Relaxed structures: VFe2Al

In VFe2Al, every V atom was replaced by Ti, Cr, Nb or Ta. Each began in the structure of VFe2Al, and the atoms and the lattice relaxed within its symmetry.

VFe2Al (P4/mmm), relaxed in r2SCAN (our DFT code):
{"group": "P4/mmm", "cell": {"a": 2.839, "c": 5.662}, "sites": [["Al", "1c", 0.5, 0.5, 0], ["Fe", "2g", 0, 0, 0.2613], ["V", "1d", 0.5, 0.5, 0.5]]}

VFe2Al (P4/mmm), relaxed in PBEsol (our DFT code):
{"group": "P4/mmm", "cell": {"a": 2.829, "c": 5.644}, "sites": [["Al", "1c", 0.5, 0.5, 0], ["Fe", "2g", 0, 0, 0.2608], ["V", "1d", 0.5, 0.5, 0.5]]}

VFe2Al (P4/mmm), relaxed in WC (GPAW):
{"group": "P4/mmm", "cell": {"a": 2.842, "c": 5.667}, "sites": [["Al", "1c", 0.5, 0.5, 0], ["Fe", "2g", 0, 0, 0.2605], ["V", "1d", 0.5, 0.5, 0.5]]}

VFe2Al (P4/mmm), relaxed in HSE06 (our DFT code):
{"group": "P4/mmm", "cell": {"a": 2.828, "c": 5.636}, "sites": [["Al", "1c", 0.5, 0.5, 0], ["Fe", "2g", 0, 0, 0.263], ["V", "1d", 0.5, 0.5, 0.5]]}

TiFe2Al (P4/mmm), spin-polarized, relaxed in r2SCAN (our DFT code):
{"group": "P4/mmm", "cell": {"a": 2.914, "c": 5.73}, "sites": [["Al", "1c", 0.5, 0.5, 0], ["Fe", "2g", 0, 0, 0.2483], ["Ti", "1d", 0.5, 0.5, 0.5]]}

CrFe2Al (P4/mmm), relaxed in r2SCAN (our DFT code):
{"group": "P4/mmm", "cell": {"a": 2.775, "c": 5.711}, "sites": [["Al", "1c", 0.5, 0.5, 0], ["Cr", "1d", 0.5, 0.5, 0.5], ["Fe", "2g", 0, 0, 0.2589]]}

CrFe2Al (P4/mmm), relaxed in PBEsol (our DFT code):
{"group": "P4/mmm", "cell": {"a": 2.763, "c": 5.717}, "sites": [["Al", "1c", 0.5, 0.5, 0], ["Cr", "1d", 0.5, 0.5, 0.5], ["Fe", "2g", 0, 0, 0.2585]]}

CrFe2Al (P4/mmm), relaxed in HSE06 (our DFT code):
{"group": "P4/mmm", "cell": {"a": 2.755, "c": 5.694}, "sites": [["Al", "1c", 0.5, 0.5, 0], ["Cr", "1d", 0.5, 0.5, 0.5], ["Fe", "2g", 0, 0, 0.2596]]}

NbFe2Al (P4/mmm), relaxed in PBEsol (our DFT code):
{"group": "P4/mmm", "cell": {"a": 2.968, "c": 5.753}, "sites": [["Al", "1c", 0.5, 0.5, 0], ["Fe", "2g", 0, 0, 0.248], ["Nb", "1d", 0.5, 0.5, 0.5]]}

NbFe2Al (P4/mmm), relaxed in HSE06 (our DFT code):
{"group": "P4/mmm", "cell": {"a": 2.965, "c": 5.793}, "sites": [["Al", "1c", 0.5, 0.5, 0], ["Fe", "2g", 0, 0, 0.25], ["Nb", "1d", 0.5, 0.5, 0.5]]}

TaFe2Al (P4/mmm), relaxed in PBEsol (our DFT code):
{"group": "P4/mmm", "cell": {"a": 2.967, "c": 5.75}, "sites": [["Al", "1c", 0.5, 0.5, 0], ["Fe", "2g", 0, 0, 0.2478], ["Ta", "1d", 0.5, 0.5, 0.5]]}

TaFe2Al (P4/mmm), relaxed in WC (GPAW):
{"group": "P4/mmm", "cell": {"a": 2.978, "c": 5.77}, "sites": [["Al", "1c", 0.5, 0.5, 0], ["Fe", "2g", 0, 0, 0.2476], ["Ta", "1d", 0.5, 0.5, 0.5]]}

TaFe2Al (P4/mmm), relaxed in HSE06 (our DFT code):
{"group": "P4/mmm", "cell": {"a": 2.967, "c": 5.784}, "sites": [["Al", "1c", 0.5, 0.5, 0], ["Fe", "2g", 0, 0, 0.2503], ["Ta", "1d", 0.5, 0.5, 0.5]]}

TaFe2Al (P4/mmm), held on the lattice of VFe2Al, relaxed in r2SCAN (our DFT code):
{"group": "P4/mmm", "cell": {"a": 2.839, "c": 5.661}, "sites": [["Al", "1c", 0.5, 0.5, 0], ["Fe", "2g", 0, 0, 0.2431], ["Ta", "1d", 0.5, 0.5, 0.5]]}

TaFe2Al (P4/mmm), held on the lattice of VFe2Al, relaxed in PBEsol (our DFT code):
{"group": "P4/mmm", "cell": {"a": 2.829, "c": 5.644}, "sites": [["Al", "1c", 0.5, 0.5, 0], ["Fe", "2g", 0, 0, 0.2422], ["Ta", "1d", 0.5, 0.5, 0.5]]}

TaFe2Al (P4/mmm), held on the lattice of VFe2Al, relaxed in HSE06 (our DFT code):
{"group": "P4/mmm", "cell": {"a": 2.827, "c": 5.636}, "sites": [["Al", "1c", 0.5, 0.5, 0], ["Fe", "2g", 0, 0, 0.2445], ["Ta", "1d", 0.5, 0.5, 0.5]]}
